Sr3MnO (Pm-3m)

This crystal was built from Sr3MgO (Pm-3m) by replacing Mg by Mn.

The geometry is from r2SCAN (VASP, 520 eV cutoff) under symmetry constraints. Single-point runs followed with the hybrid HSE06 (VASP). Values from PBEsol (VASP) follow a separate relaxation.

Computing times, on virtual CPUs of a shared Intel Xeon server
Method | k-points | One run
r2SCAN (VASP) | 7×7×7 | 4.5 min on 2 CPUs
PBEsol (VASP) | 7×7×7 | 85 s on 1 CPU
r2SCAN+SOC (VASP) | 7×7×7 | 9.9 min on 8 CPUs
r2SCAN+rVV10 (VASP) | 7×7×7 | 4.3 min on 6 CPUs
HSE06 (VASP) | 6×6×6 | 16 min on 16 CPUs
One run is the wall time to compute the 5-atom cell from scratch, at fixed geometry with those k-points, plus any analysis of its bands, orbitals and charges, which differs between methods. HSE06 (VASP) takes its exact exchange from every second k-point along each axis.

r2SCAN: This metal's shear constants change too much with the k-mesh or smearing to give. r2SCAN tends to overstate a metal's moments. The formation energy's elemental references include antiferromagnetic fcc Mn. HSE06 tends to make a metal's bands too wide and its moments too large, so a GGA is often nearer to measurement. The density of states is a broadened average over interpolated bands, and can be 20% or more from the value at the Fermi level itself. Bulk Sr3MnO was computed with parallel spins. At its relaxed geometry under PBEsol, the lower of two antiparallel starts ends about 20 meV per magnetic atom higher, and no other order was tried.

The crystal is cubic, Pm-3m (No. 221), with a = 5.238 Å. Its sites are O 1b (1/2, 1/2, 1/2); Mn 1a (0, 0, 0); Sr 3c (0, 1/2, 1/2).

Property | Method and value
Formation energy (eV/atom) | r2SCAN gives −1.015, PBEsol gives −0.748
Spin moment per atom (μB) | r2SCAN gives 0.99, HSE06 gives 1.19, PBEsol gives 0.83
Volume per atom (Å³) | r2SCAN gives 28.74, PBEsol gives 27.16
Bulk modulus (GPa) | r2SCAN gives 36, PBEsol gives 38
Density of states at E_F (states/eV per atom) | r2SCAN gives 0.73, HSE06 gives 0.43, PBEsol gives 0.94
Shear modulus (GPa) | PBEsol gives 24

It has no band gap in r2SCAN. It has none in HSE06 either. PBEsol+DMFT in the program w2dynamics has no result, as it moved more charge than its fixed density allows.

At 0 K, PBEsol finds no imaginary vibration at the zone centre.